Relaxed structures: InGaO3

One point defect at a time was put into InGaO3: Ga vacancy; In-on-Ga antisite; O interstitial. The perfect cell has 40 atoms. Its lattice was held, and the atoms relaxed.

A neutral In-on-Ga antisite in InGaO3 (R3c), 40-atom cell, relaxed in r2SCAN (VASP):
{"group": "R3", "cell": {"a": 10.528, "c": 13.817}, "sites": [["Ga", "3a", 0, 0, 0.6468], ["Ga", "9b", 0.0006, 0.5013, 0.6462], ["Ga", "9b", 0.167, 0.8328, 0.4792], ["In", "3a", 0, 0, 0.1443], ["In", "3a", 0, 0, 0.3658], ["In", "3a", 0, 0, 0.8632], ["In", "9b", 0.0042, 0.5018, 0.3621], ["In", "9b", 0.1691, 0.8307, 0.1971], ["O", "9b", 0.0253, 0.35, 0.0824], ["O", "9b", 0.0271, 0.6751, 0.5779], ["O", "9b", 0.0293, 0.1745, 0.5799], ["O", "9b", 0.0294, 0.8402, 0.0766], ["O", "9b", 0.1482, 0.673, 0.0803], ["O", "9b", 0.1493, 0.4731, 0.5812], ["O", "9b", 0.1577, 0.1369, 0.7459], ["O", "9b", 0.1622, 0.0155, 0.2514]]}

A neutral O interstitial in InGaO3 (R3c), 40-atom cell, relaxed in r2SCAN (VASP):
41
Lattice="-5.264 -3.0391 4.6058 -5.264 3.0391 -4.6058 0 -6.0783 -4.6058" pbc="T T T"
Ga -5.283 -3.112 -7.32
O -5.13 -1.366 -6.567
O -4.34 -4.228 -5.804
O -6.813 -3.223 -5.8
O -4.261 -1.421 -5.359
Ga -7.882 -4.566 -4.926
Ga -2.632 -4.55 -4.949
Ga -5.322 0.117 -4.757
In -5.266 -3.059 -4.141
O -1.166 -4.835 -3.705
O -8.795 -5.844 -3.511
O -3.602 -5.827 -3.508
O -6.286 -4.784 -3.543
O -8.461 -3.111 -3.51
O -3.257 -3.115 -3.459
O -6.17 -1.266 -3.486
O -5.977 1.401 -3.449
O -3.696 -0.08 -3.342
Ga -7.871 -1.511 -2.582
Ga -2.637 -1.513 -2.563
Ga -5.236 -6.111 -2.543
In -7.776 -4.559 -1.969
In -2.587 -4.56 -1.907
In -5.244 -0.001 -1.784
O -4.323 -7.371 -1.181
O -6.8 -6.254 -1.225
O -4.601 -4.675 -1.175
O -6.936 -2.787 -1.195
O -4.227 -1.724 -1.17
O -7.254 -0.098 -1.198
O -2.025 -0.111 -1.216
O -1.743 -2.769 -1.125
O -9.475 -1.681 -1.134
Ga -5.254 -3.098 -0.264
In -7.857 -1.54 0.427
In -2.71 -1.514 0.425
In -5.242 -6.142 0.481
O -6.192 -4.355 1.111
O -3.709 -3.236 1.142
O -5.873 -1.63 1.126
In -5.28 -3.059 2.735

A neutral O interstitial in InGaO3 (R3c), 40-atom cell, relaxed in PBEsol (VASP):
41
Lattice="-5.2674 -3.0412 4.6048 -5.2674 3.0412 -4.6048 0 -6.0823 -4.6048" pbc="T T T"
Ga -5.284 -3.118 -7.33
O -5.157 -1.374 -6.583
O -4.346 -4.233 -5.801
O -6.817 -3.225 -5.791
O -4.285 -1.416 -5.38
Ga -2.636 -4.551 -4.957
Ga -7.889 -4.569 -4.928
Ga -5.322 0.126 -4.756
In -5.272 -3.059 -4.141
O -1.175 -4.84 -3.713
O -8.793 -5.847 -3.504
O -3.601 -5.83 -3.502
O -6.288 -4.785 -3.539
O -8.468 -3.116 -3.5
O -3.262 -3.116 -3.462
O -6.169 -1.265 -3.478
O -5.986 1.399 -3.44
O -3.701 -0.081 -3.348
Ga -7.875 -1.511 -2.589
Ga -2.638 -1.514 -2.572
Ga -5.237 -6.116 -2.546
In -7.776 -4.559 -1.963
In -2.582 -4.564 -1.908
In -5.247 -0.004 -1.78
O -4.331 -7.377 -1.173
O -6.801 -6.253 -1.221
O -4.595 -4.684 -1.168
O -6.94 -2.787 -1.188
O -4.226 -1.725 -1.17
O -7.257 -0.101 -1.193
O -2.028 -0.115 -1.218
O -1.743 -2.77 -1.122
O -9.477 -1.675 -1.129
Ga -5.253 -3.105 -0.268
In -7.857 -1.54 0.429
In -2.713 -1.513 0.424
In -5.245 -6.149 0.486
O -6.19 -4.358 1.114
O -3.711 -3.234 1.146
O -5.875 -1.635 1.13
In -5.283 -3.061 2.736
